Relaxed structures: SnSe

The amount of Bi in SnSe was varied, by putting it in place of one Sn atom in cells of 32, 16 and 8 atoms. In each cell the atoms and the lattice relaxed.

SnSe (Fm-3m), relaxed in optB88-vdW (Quantum ESPRESSO):
{"group": "Fm-3m", "cell": {"a": 6.053}, "sites": [["Se", "4b", 0, 0, 0.5], ["Sn", "4a", 0, 0, 0]]}

SnSe (Fm-3m), relaxed in SCAN (GPAW):
{"group": "Fm-3m", "cell": {"a": 6.007}, "sites": [["Se", "4b", 0, 0, 0.5], ["Sn", "4a", 0, 0, 0]]}

Bi substituting for Sn in SnSe (Fm-3m), 6.25% Bi, relaxed in PBEsol (VASP):
{"group": "Im-3m", "cell": {"a": 11.921}, "sites": [["Bi", "2a", 0, 0, 0], ["Se", "8c", 0.25, 0.25, 0.25], ["Se", "12d", 0, 0.25, 0.5], ["Se", "12e", 0, 0, 0.2502], ["Sn", "6b", 0, 0, 0.5], ["Sn", "24h", 0, 0.2509, 0.2509]]}

Bi substituting for Sn in SnSe (Fm-3m), 12.5% Bi, relaxed in PBEsol (VASP):
{"group": "Fm-3m", "cell": {"a": 11.934}, "sites": [["Bi", "4a", 0, 0, 0], ["Se", "8c", 0.25, 0.25, 0.25], ["Se", "24e", 0, 0, 0.2507], ["Sn", "4b", 0, 0, 0.5], ["Sn", "24d", 0, 0.25, 0.25]]}

Bi substituting for Sn in SnSe (Fm-3m), 25% Bi, relaxed in PBEsol (VASP):
{"group": "Pm-3m", "cell": {"a": 5.988}, "sites": [["Bi", "1a", 0, 0, 0], ["Se", "1b", 0.5, 0.5, 0.5], ["Se", "3d", 0, 0, 0.5], ["Sn", "3c", 0, 0.5, 0.5]]}

Bi substituting for Sn in SnSe (Fm-3m), 25% Bi, relaxed in optB88-vdW (Quantum ESPRESSO):
{"group": "Pm-3m", "cell": {"a": 6.087}, "sites": [["Bi", "1a", 0, 0, 0], ["Se", "1b", 0.5, 0.5, 0.5], ["Se", "3d", 0, 0, 0.5], ["Sn", "3c", 0, 0.5, 0.5]]}

Bi substituting for Sn in SnSe (Fm-3m), 25% Bi, relaxed in SCAN (GPAW):
{"group": "Pm-3m", "cell": {"a": 6.037}, "sites": [["Bi", "1a", 0, 0, 0], ["Se", "1b", 0.5, 0.5, 0.5], ["Se", "3d", 0, 0, 0.5], ["Sn", "3c", 0, 0.5, 0.5]]}
